SrMnGaF7 (C2)

The starting structure is that of BaCuFeF7 (C2), with Cu replaced by Mn, Fe replaced by Ga, and Ba replaced by Sr.

Method
VASP relaxed the atoms and the lattice in PBE+U, with PBE PAW potentials (F, Mn_pv, Ga_d, Sr_sv), a 520 eV cutoff, Gaussian smearing of 0.05 eV, U = 3.9 eV on Mn d and 3×3×5 k-points along the computed cell's own vectors. r2SCAN was run once at that geometry, with no U, from the same starting spins. The spins are collinear and spin–orbit coupling is left out, so no moment has an orbital part. An atom's moment is the part within a sphere round it, so the atoms' moments needn't add up to the cell's. In a test, such moments on V to Ni lay typically 0.2 to 0.4 μB from measured ordered moments. In a test, a search of spin orders like the one below ended with antiparallel spins for three in four known antiferromagnets, and with parallel ones for seven in eight ferromagnets.

Computing times, on virtual CPUs of a shared Intel Xeon server
Method | k-points | Work | Runs | Total CPU time
PBE+U (VASP) | 3×3×5 | 1 cell of 20 atoms, relaxed | 5 | 2.2 h
r2SCAN (VASP) | 3×3×5 | 1 cell of 20 atoms, fixed geometry | 1 | 63 min
A total includes any relaxation, mostly from another method's geometry, and further runs for band edges, spin states, other properties or references, whose cells and meshes can differ.

The PBE+U formation energy is against the pure elements, each relaxed by the same method but with no U on Mn. It includes the fitted corrections of Wang et al. (2021) that the Materials Project uses: −0.462 eV for each F and −1.668 eV for each Mn. In a test on known compounds, such values lay typically 0.05 eV per atom from measured enthalpies, and over 0.18 in one case of ten. It doesn't show whether the crystal is stable against other compounds.

Structure
The crystal is monoclinic (C2). Its 20-atom cell in POSCAR format:
SrMnGaF7
1.0
5.5536 -5.0629 0.0602
5.5536 5.0629 0.0602
-2.7627 0 4.8164
F Mn Ga Sr
14 2 2 2
Direct
0.6562 0.5713 0.28
0.4287 0.3438 0.72
0.3136 0.4123 0.2019
0.5877 0.6864 0.7981
0.0476 0.449 0.4691
0.551 0.9524 0.5309
0.944 0.5033 0.9899
0.4967 0.056 0.0101
0.8254 0.9474 0.2544
0.0526 0.1746 0.7456
0.1837 0.0863 0.2208
0.9137 0.8163 0.7792
0.2012 0.7988 0.5
0.8096 0.1904 0
0.914 0.7077 0.3681
0.2923 0.086 0.6319
0.0728 0.2971 0.1203
0.7029 0.9272 0.8797
0.6594 0.3406 0.5
0.347 0.653 0

Spin moments in μB, in the same order of atoms:
PBE+U: 0.02 −0.02 0.00 0.00 0.02 −0.02 0.02 −0.02 0.02 −0.02 −0.02 0.02 0.00 0.00 4.67 −4.67 0.00 0.00 0.00 0.00
r2SCAN: 0.03 −0.03 0.00 0.00 0.02 −0.02 0.02 −0.02 0.03 −0.03 −0.03 0.03 0.00 0.00 4.62 −4.62 0.00 0.00 0.00 0.00

Results
Net spin moment of the 20-atom cell: PBE+U gives 0.00 μB, r2SCAN gives 0.00 μB
Formation energy: PBE+U gives −3.318 eV/atom
Volume: PBE+U gives 13.63 Å³ per atom

In PBE+U the state given has antiparallel spins that cancel, and a gap at the computed k-points. Its spins started with sizes of 5 μB on Mn. The crystal was first relaxed from a start with parallel spins, and one other pattern of signs was then tried at that geometry. That lay 3 meV per atom of Mn below the first state, so it was relaxed in its turn and is the one given. The first had parallel spins, with a net moment of 10.00 μB for this cell. So small a difference leaves the true order open. The relaxation kept the symmetry of the atoms and their starting spins. Any distortions of under 0.02 Å were then averaged out.